Relaxed structures: Sn

Films of Sn with (110) faces were cut to different thicknesses. Each has the bulk's composition, and bare surfaces. The in-plane lattice was held at the bulk's, and all atoms relaxed.

The (110) surface of Sn (Fm-3m), 3.4 Å film, relaxed in PBE:
2
Lattice="3.4144 0 0 0 4.8287 0 0 0 14.7005" pbc="T T F"
Sn 1.707 2.414 6.755
Sn 0 0 7.946

The (110) surface of Sn (Fm-3m), 5.1 Å film, relaxed in PBE:
3
Lattice="3.4144 0 0 0 4.8287 0 0 0 16.401" pbc="T T F"
Sn 1.707 2.414 6.648
Sn 0 0 8.2
Sn 1.707 2.414 9.753

The (110) surface of Sn (Fm-3m), 6.8 Å film, relaxed in PBE:
4
Lattice="3.4144 0 0 0 4.8287 0 0 0 18.1014" pbc="T T F"
Sn 1.707 2.414 6.875
Sn 0 0 8.154
Sn 1.707 2.414 9.947
Sn 0 0 11.227

The (110) surface of Sn (Fm-3m), 8.5 Å film, relaxed in PBE:
5
Lattice="3.4144 0 0 0 4.8287 0 0 0 19.8019" pbc="T T F"
Sn 1.707 2.414 6.768
Sn 0 0 8.172
Sn 1.707 2.414 9.901
Sn 0 0 11.63
Sn 1.707 2.414 13.033
